Relaxed structures: BiSbTe3

Sheets with different numbers of (0001) layers were taken from layered BiSbTe3, stacked as in the bulk. Each sheet stands free in vacuum, and its atoms and in-plane lattice relaxed.

BiSbTe3 (R-3m), relaxed in PBE+D3(BJ) (VASP):
{"group": "R-3m", "cell": {"a": 4.33, "c": 60.1}, "sites": [["Bi", "6c", 0, 0, 0.0511], ["Sb", "6c", 0, 0, 0.4507], ["Te", "6c", 0, 0, 0.1454], ["Te", "6c", 0, 0, 0.2481], ["Te", "6c", 0, 0, 0.355]]}

BiSbTe3 (R-3m), relaxed in r2SCAN+D4 (VASP):
{"group": "R-3m", "cell": {"a": 4.344, "c": 62.701}, "sites": [["Bi", "6c", 0, 0, 0.0522], ["Sb", "6c", 0, 0, 0.4497], ["Te", "6c", 0, 0, 0.1429], ["Te", "6c", 0, 0, 0.2481], ["Te", "6c", 0, 0, 0.3577]]}

A sheet of BiSbTe3 (R-3m), 1 layer, relaxed in PBE+D3(BJ) (VASP):
5
Lattice="4.2927 0 0 -2.1464 3.7176 0 0 0 20.4399" pbc="T T F"
Te 2.146 1.239 6.471
Bi 0 0 8.248
Te 0 2.478 10.325
Sb 2.146 1.239 12.278
Te 0 0 13.97

A sheet of BiSbTe3 (R-3m), 1 layer, relaxed in r2SCAN+D4 (VASP):
5
Lattice="4.3235 0 0 -2.1618 3.7443 0 0 0 20.4399" pbc="T T F"
Te 2.162 1.248 6.489
Bi 0 0 8.241
Te 0 2.496 10.321
Sb 2.162 1.248 12.285
Te 0 0 13.955

A sheet of BiSbTe3 (R-3m), 2 layers, relaxed in PBE+D3(BJ) (VASP):
10
Lattice="4.3107 0 0 -2.1554 3.7332 0 0 0 30.4315" pbc="T T F"
Te 2.155 1.244 6.451
Bi 0 0 8.215
Te 0 2.489 10.291
Sb 2.155 1.244 12.229
Te 0 0 13.927
Te 0 2.489 16.504
Sb 2.155 1.244 18.203
Te 0 0 20.14
Bi 0 2.489 22.216
Te 2.155 1.244 23.981

A sheet of BiSbTe3 (R-3m), 2 layers, relaxed in r2SCAN+D4 (VASP):
10
Lattice="4.334 0 0 -2.167 3.7533 0 0 0 30.4315" pbc="T T F"
Te 2.167 1.251 6.268
Bi 0 0 8.012
Te 0 2.502 10.091
Sb 2.167 1.251 12.045
Te 0 0 13.72
Te 0 2.502 16.711
Sb 2.167 1.251 18.386
Te 0 0 20.341
Bi 0 2.502 22.42
Te 2.167 1.251 24.163

A sheet of BiSbTe3 (R-3m), 3 layers, relaxed in PBE+D3(BJ) (VASP):
15
Lattice="4.3121 0 0 -2.1561 3.7344 0 0 0 40.473" pbc="T T F"
Te 2.156 1.245 6.395
Bi 0 0 8.158
Te 0 2.49 10.234
Sb 2.156 1.245 12.171
Te 0 0 13.87
Te 0 2.49 16.469
Sb 2.156 1.245 18.163
Te 0 0 20.107
Bi 0 2.49 22.175
Te 2.156 1.245 23.955
Te 0 0 26.605
Bi 0 2.49 28.391
Te 2.156 1.245 30.448
Sb 0 0 32.399
Te 0 2.49 34.076

A sheet of BiSbTe3 (R-3m), 3 layers, relaxed in r2SCAN+D4 (VASP):
15
Lattice="4.3358 0 0 -2.1679 3.7549 0 0 0 40.473" pbc="T T F"
Te 2.168 1.252 6.038
Bi 0 0 7.781
Te 0 2.503 9.858
Sb 2.168 1.252 11.811
Te 0 0 13.486
Te 0 2.503 16.478
Sb 2.168 1.252 18.149
Te 0 0 20.105
Bi 0 2.503 22.178
Te 2.168 1.252 23.929
Te 0 0 26.999
Bi 0 2.503 28.753
Te 2.168 1.252 30.822
Sb 0 0 32.783
Te 0 2.503 34.444
